Relaxed structures: CuSe2

Films of CuSe2 with (010) faces were cut to different thicknesses. Each has the bulk's composition, and bare surfaces. The in-plane lattice was held at the bulk's, and all atoms relaxed.

CuSe2 (Pnnm), relaxed in PBE (CP2K):
{"group": "Pnnm", "cell": {"a": 5.08, "b": 6.275, "c": 3.833}, "sites": [["Cu", "2a", 0, 0, 0], ["Se", "4g", 0.1877, 0.3858, 0]]}

The (010) surface of CuSe2 (Pnnm), 6.1 Å film, relaxed in PBEsol (GPAW):
6
Lattice="3.7273 0 0 0 4.987 0 0 0 17.4802" pbc="T T F"
Se 1.864 3.603 6.496
Cu 0 4.87 7.416
Se 1.864 1.501 7.675
Se 0 3.994 9.805
Cu 1.864 2.377 10.065
Se 0 1.109 10.985

The (010) surface of CuSe2 (Pnnm), 6.1 Å film, relaxed in PBE (CP2K):
6
Lattice="3.8331 0 0 0 5.0789 0 0 0 17.4802" pbc="T T F"
Se 1.917 3.654 6.437
Cu 0 4.971 7.331
Se 1.917 1.534 7.632
Se 0 4.073 9.848
Cu 1.917 2.431 10.15
Se 0 1.114 11.044

The (010) surface of CuSe2 (Pnnm), 9.2 Å film, relaxed in PBEsol (GPAW):
9
Lattice="3.7273 0 0 0 4.987 0 0 0 20.5305" pbc="T T F"
Se 1.864 3.563 6.422
Cu 0 4.877 7.325
Se 1.864 1.497 7.629
Se 0 3.974 9.629
Cu 1.864 2.493 10.265
Se 0 1.013 10.901
Se 1.864 3.49 12.901
Cu 0 0.11 13.206
Se 1.864 1.424 14.109

The (010) surface of CuSe2 (Pnnm), 9.2 Å film, relaxed in PBE (CP2K):
9
Lattice="3.8331 0 0 0 5.0789 0 0 0 20.5305" pbc="T T F"
Se 1.917 3.517 6.276
Cu 0 4.846 7.171
Se 1.917 1.407 7.459
Se 0 4.041 9.627
Cu 1.917 2.539 10.265
Se 0 1.038 10.904
Se 1.917 3.672 13.072
Cu 0 0.233 13.359
Se 1.917 1.561 14.255

The (010) surface of CuSe2 (Pnnm), 12.2 Å film, relaxed in PBEsol (GPAW):
12
Lattice="3.7273 0 0 0 4.987 0 0 0 23.5807" pbc="T T F"
Se 1.864 3.594 6.403
Cu 0 4.915 7.302
Se 1.864 1.534 7.614
Se 0 3.98 9.576
Cu 1.864 2.477 10.263
Se 0 0.954 10.909
Se 1.864 3.447 12.671
Cu 0 4.971 13.318
Se 1.864 1.487 14.005
Se 0 4.027 15.966
Cu 1.864 2.421 16.279
Se 0 1.101 17.178

The (010) surface of CuSe2 (Pnnm), 12.2 Å film, relaxed in PBE (CP2K):
12
Lattice="3.8331 0 0 0 5.0789 0 0 0 23.5807" pbc="T T F"
Se 1.917 3.592 6.179
Cu 0 4.917 7.099
Se 1.917 1.463 7.321
Se 0 4.101 9.505
Cu 1.917 2.645 10.293
Se 0 1.058 10.815
Se 1.917 3.598 12.766
Cu 0 0.105 13.288
Se 1.917 1.561 14.076
Se 0 4.003 16.259
Cu 1.917 2.378 16.481
Se 0 1.053 17.402

The (010) surface of CuSe2 (Pnnm), 15.3 Å film, relaxed in PBEsol (GPAW):
15
Lattice="3.7273 0 0 0 4.987 0 0 0 26.6309" pbc="T T F"
Se 1.864 3.633 6.459
Cu 0 4.947 7.354
Se 1.864 1.585 7.69
Se 0 3.979 9.597
Cu 1.864 2.434 10.207
Se 0 0.927 10.955
Se 1.864 3.423 12.601
Cu 0 0 13.315
Se 1.864 1.564 14.03
Se 0 4.06 15.676
Cu 1.864 2.553 16.423
Se 0 1.008 17.033
Se 1.864 3.402 18.941
Cu 0 0.04 19.277
Se 1.864 1.354 20.172

The (010) surface of CuSe2 (Pnnm), 15.3 Å film, relaxed in PBE (CP2K):
15
Lattice="3.8331 0 0 0 5.0789 0 0 0 26.6309" pbc="T T F"
Se 1.917 3.699 6.292
Cu 0 5.043 7.203
Se 1.917 1.623 7.519
Se 0 4.063 9.514
Cu 1.917 2.504 10.168
Se 0 0.945 10.877
Se 1.917 3.491 12.607
Cu 0 0 13.315
Se 1.917 1.588 14.023
Se 0 4.134 15.754
Cu 1.917 2.575 16.463
Se 0 1.016 17.117
Se 1.917 3.455 19.112
Cu 0 0.036 19.428
Se 1.917 1.38 20.339
